Relaxed structures: Na2LaTlI6

Hydrostatic pressure was applied to Na2LaTlI6. The atoms and the lattice relaxed at each pressure.

Na2LaTlI6 (R3), relaxed in r2SCAN+D4 (our DFT code):
{"group": "R3", "cell": {"a": 8.128, "c": 22.32}, "sites": [["I", "9b", 0.0007, 0.3267, 0.9153], ["I", "9b", 0.0553, 0.7104, 0.079], ["La", "3a", 0, 0, 0.3213], ["Na", "3a", 0, 0, 0.5095], ["Na", "3a", 0, 0, 0.9987], ["Tl", "3a", 0, 0, 0.8085]]}

Na2LaTlI6 (R3), relaxed in vdW-DF (SIESTA):
{"group": "R3", "cell": {"a": 8.405, "c": 22.801}, "sites": [["I", "9b", 0.0081, 0.3382, 0.7503], ["I", "9b", 0.0145, 0.6163, 0.2544], ["La", "3a", 0, 0, 0.6794], ["Na", "3a", 0, 0, 0.0004], ["Na", "3a", 0, 0, 0.4869], ["Tl", "3a", 0, 0, 0.1983]]}

Na2LaTlI6 (R3), at 1 GPa, relaxed in r2SCAN (our DFT code):
{"group": "R3", "cell": {"a": 8.017, "c": 21.968}, "sites": [["I", "9b", 0.004, 0.3285, 0.0849], ["I", "9b", 0.0067, 0.6182, 0.2531], ["La", "3a", 0, 0, 0.6787], ["Na", "3a", 0, 0, 0.0027], ["Na", "3a", 0, 0, 0.4915], ["Tl", "3a", 0, 0, 0.1922]]}

Na2LaTlI6 (R3), at 1 GPa, relaxed in PBEsol (our DFT code):
{"group": "R3", "cell": {"a": 7.906, "c": 21.629}, "sites": [["I", "9b", 0.0057, 0.6188, 0.2524], ["I", "9b", 0.0085, 0.3411, 0.7529], ["La", "3a", 0, 0, 0.6777], ["Na", "3a", 0, 0, 0.0033], ["Na", "3a", 0, 0, 0.4908], ["Tl", "3a", 0, 0, 0.1916]]}

Na2LaTlI6 (R3), at 1 GPa, relaxed in vdW-DF (SIESTA):
{"group": "R3", "cell": {"a": 8.222, "c": 22.2}, "sites": [["I", "9b", 0.0035, 0.3278, 0.0841], ["I", "9b", 0.0069, 0.6078, 0.2522], ["La", "3a", 0, 0, 0.6792], ["Na", "3a", 0, 0, 0.0029], ["Na", "3a", 0, 0, 0.4883], ["Tl", "3a", 0, 0, 0.2001]]}

Na2LaTlI6 (R3), at 2 GPa, relaxed in r2SCAN (our DFT code):
{"group": "R3", "cell": {"a": 7.9, "c": 21.557}, "sites": [["I", "9b", 0.0115, 0.3353, 0.5817], ["I", "9b", 0.0558, 0.7209, 0.0815], ["La", "3a", 0, 0, 0.3213], ["Na", "3a", 0, 0, 0.5075], ["Na", "3a", 0, 0, 0.9959], ["Tl", "3a", 0, 0, 0.8065]]}

Na2LaTlI6 (R3), at 2 GPa, relaxed in PBEsol (our DFT code):
{"group": "R3", "cell": {"a": 7.78, "c": 21.285}, "sites": [["I", "9b", 0.0009, 0.6131, 0.749], ["I", "9b", 0.0092, 0.3376, 0.5805], ["La", "3a", 0, 0, 0.3227], ["Na", "3a", 0, 0, 0.5077], ["Na", "3a", 0, 0, 0.9947], ["Tl", "3a", 0, 0, 0.8075]]}

Na2LaTlI6 (R3), at 2 GPa, relaxed in vdW-DF (SIESTA):
{"group": "R3", "cell": {"a": 8.097, "c": 21.697}, "sites": [["I", "9b", 0.0023, 0.6022, 0.2507], ["I", "9b", 0.004, 0.3461, 0.7509], ["La", "3a", 0, 0, 0.6795], ["Na", "3a", 0, 0, 0.0038], ["Na", "3a", 0, 0, 0.489], ["Tl", "3a", 0, 0, 0.2023]]}

Na2LaTlI6 (R3), at 3 GPa, relaxed in r2SCAN (our DFT code):
{"group": "R3", "cell": {"a": 7.813, "c": 21.184}, "sites": [["I", "9b", 0.0143, 0.3335, 0.0848], ["I", "9b", 0.0585, 0.7231, 0.5841], ["La", "3a", 0, 0, 0.6791], ["Na", "3a", 0, 0, 0.005], ["Na", "3a", 0, 0, 0.4934], ["Tl", "3a", 0, 0, 0.1949]]}

Na2LaTlI6 (R3), at 3 GPa, relaxed in PBEsol (our DFT code):
{"group": "R3", "cell": {"a": 7.682, "c": 20.99}, "sites": [["I", "9b", 0.0108, 0.3334, 0.0859], ["I", "9b", 0.0583, 0.7194, 0.5836], ["La", "3a", 0, 0, 0.6773], ["Na", "3a", 0, 0, 0.0067], ["Na", "3a", 0, 0, 0.4941], ["Tl", "3a", 0, 0, 0.1928]]}

Na2LaTlI6 (R3), at 3 GPa, relaxed in r2SCAN+D4 (our DFT code):
{"group": "R3", "cell": {"a": 7.786, "c": 21.045}, "sites": [["I", "9b", 0.0159, 0.3341, 0.0848], ["I", "9b", 0.0598, 0.7233, 0.5838], ["La", "3a", 0, 0, 0.6793], ["Na", "3a", 0, 0, 0.0052], ["Na", "3a", 0, 0, 0.4935], ["Tl", "3a", 0, 0, 0.1955]]}

Na2LaTlI6 (R3), at 3 GPa, relaxed in vdW-DF (SIESTA):
{"group": "R3", "cell": {"a": 8.007, "c": 21.246}, "sites": [["I", "9b", 0.0031, 0.3497, 0.7508], ["I", "9b", 0.0685, 0.7344, 0.5827], ["La", "3a", 0, 0, 0.68], ["Na", "3a", 0, 0, 0.0044], ["Na", "3a", 0, 0, 0.4895], ["Tl", "3a", 0, 0, 0.2046]]}
